Relaxed structures: ZrW2

Biaxial strain was applied to ZrW2 in the (001) plane. Positive strain is tensile. The atoms and the rest of the lattice relaxed, so that the only stress is the imposed one.

ZrW2 (Fd-3m), relaxed in PBE (Quantum ESPRESSO):
{"group": "Fd-3m", "origin": 2, "cell": {"a": 7.655}, "sites": [["W", "16c", 0, 0, 0], ["Zr", "8b", 0.125, 0.125, 0.625]]}

ZrW2 (Fd-3m), relaxed in PW91 (SIESTA):
{"group": "Fd-3m", "origin": 2, "cell": {"a": 7.655}, "sites": [["W", "16d", 0, 0, 0.5], ["Zr", "8a", 0.125, 0.125, 0.125]]}

ZrW2 (Fd-3m), -1.2% biaxial strain in the (001) plane, relaxed in PBE (Quantum ESPRESSO):
{"group": "I4_1/amd", "origin": 2, "cell": {"a": 5.348, "c": 7.751}, "sites": [["W", "8c", 0, 0, 0], ["Zr", "4b", 0, 0.25, 0.375]]}

ZrW2 (Fd-3m), -1.2% biaxial strain in the (001) plane, relaxed in PW91 (SIESTA):
{"group": "I4_1/amd", "origin": 2, "cell": {"a": 5.348, "c": 7.756}, "sites": [["W", "8c", 0, 0, 0], ["Zr", "4b", 0, 0.25, 0.375]]}

ZrW2 (Fd-3m), -2.4% biaxial strain in the (001) plane, relaxed in PBE (Quantum ESPRESSO):
{"group": "I4_1/amd", "origin": 2, "cell": {"a": 5.283, "c": 7.851}, "sites": [["W", "8c", 0, 0, 0], ["Zr", "4b", 0, 0.25, 0.375]]}

ZrW2 (Fd-3m), -2.4% biaxial strain in the (001) plane, relaxed in PW91 (SIESTA):
{"group": "I4_1/amd", "origin": 2, "cell": {"a": 5.283, "c": 7.858}, "sites": [["W", "8c", 0, 0, 0], ["Zr", "4b", 0, 0.25, 0.375]]}

ZrW2 (Fd-3m), -3.6% biaxial strain in the (001) plane, relaxed in PBE (Quantum ESPRESSO):
{"group": "I4_1/amd", "origin": 2, "cell": {"a": 5.218, "c": 7.954}, "sites": [["W", "8c", 0, 0, 0], ["Zr", "4b", 0, 0.25, 0.375]]}

ZrW2 (Fd-3m), -3.6% biaxial strain in the (001) plane, relaxed in r2SCAN (VASP):
{"group": "I4_1/amd", "origin": 2, "cell": {"a": 5.205, "c": 7.929}, "sites": [["W", "8c", 0, 0, 0], ["Zr", "4b", 0, 0.25, 0.375]]}

ZrW2 (Fd-3m), -3.6% biaxial strain in the (001) plane, relaxed in PW91 (SIESTA):
{"group": "I4_1/amd", "origin": 2, "cell": {"a": 5.218, "c": 7.967}, "sites": [["W", "8c", 0, 0, 0], ["Zr", "4b", 0, 0.25, 0.375]]}

ZrW2 (Fd-3m), -3.6% biaxial strain in the (001) plane, other dimensions held, relaxed in PBE (Quantum ESPRESSO):
{"group": "I4_1/amd", "origin": 2, "cell": {"a": 5.218, "c": 7.655}, "sites": [["W", "8c", 0, 0, 0], ["Zr", "4b", 0, 0.25, 0.375]]}

ZrW2 (Fd-3m), -3.6% biaxial strain in the (001) plane, other dimensions held, relaxed in PW91 (SIESTA):
{"group": "I4_1/amd", "origin": 2, "cell": {"a": 5.218, "c": 7.655}, "sites": [["W", "8c", 0, 0, 0], ["Zr", "4b", 0, 0.25, 0.375]]}
